Computed properties of Zr3Ta3Al2 (R32)

This crystal was modelled from Nb3Ir (Pm-3n) by replacing Nb by Zr, then replacing 50% of the Zr by Ta in an ordered pattern, then replacing Ir by Al.

Structure relaxed by r2SCAN in the program VASP. Also run on that structure: the hybrid HSE06 (VASP). Relaxed separately: PBEsol (VASP) and the machine-learned potential MACE-MPA-0.

Computing times, on virtual CPUs of a shared Intel Xeon server
Method | k-points | One run
r2SCAN (VASP) | 7×7×7 | not given
r2SCAN (GPAW) | 7×7×7 | 3.6 min on 8 CPUs
PBEsol (VASP) | 7×7×7 | not given
HSE03 (VASP) | 6×6×6 | not given
HSE06 (VASP) | 6×6×6 | not given
MACE-MPA-0 | n/a | under 1 s on 1 CPU
One run is the wall time to compute the 8-atom cell from scratch, at fixed geometry with those k-points, plus any analysis of its bands, orbitals and charges, which differs between methods. HSE03 (VASP) takes its exact exchange from every second k-point along each axis. HSE06 (VASP) takes its exact exchange from every second k-point along each axis.

HSE06 tends to make a metal's bands too wide and its moments too large, so a GGA is often nearer to measurement. The density of states is a broadened average over interpolated bands, and can be 20% or more from the value at the Fermi level itself.

The crystal is trigonal (R32). Its primitive cell in extended XYZ format, in Å:
8
Lattice="5.3514 -0.0112 -0.0112 -0.0112 5.3514 0.0112 -0.0112 0.0112 5.3514" pbc="T T T"
Ta 1.321 5.301 2.737
Ta 2.603 4.019 5.301
Ta 0.039 2.737 4.019
Zr 3.997 5.312 2.715
Zr 2.625 1.343 5.312
Zr 0.028 2.715 1.343
Al -0.006 5.346 5.346
Al 2.648 2.692 2.692

Property | Method and value
Formation energy (eV/atom) | r2SCAN gives −0.123, PBEsol gives −0.111, MACE-MPA-0 gives −0.146
Volume per atom (Å³) | r2SCAN gives 19.16, PBEsol gives 18.69, MACE-MPA-0 gives 18.89
Bulk modulus (GPa) | MACE-MPA-0 gives 126
Density of states within 0.4 eV of E_F (states/eV per atom) | r2SCAN gives 1.13, HSE06 gives 0.90, PBEsol gives 1.18

It has no band gap in r2SCAN, and the states at the Fermi level are mainly Ta d and Zr d. It has none in HSE03 or HSE06 either.

At 0 K, MACE-MPA-0 finds no imaginary vibration in a supercell of 64 atoms.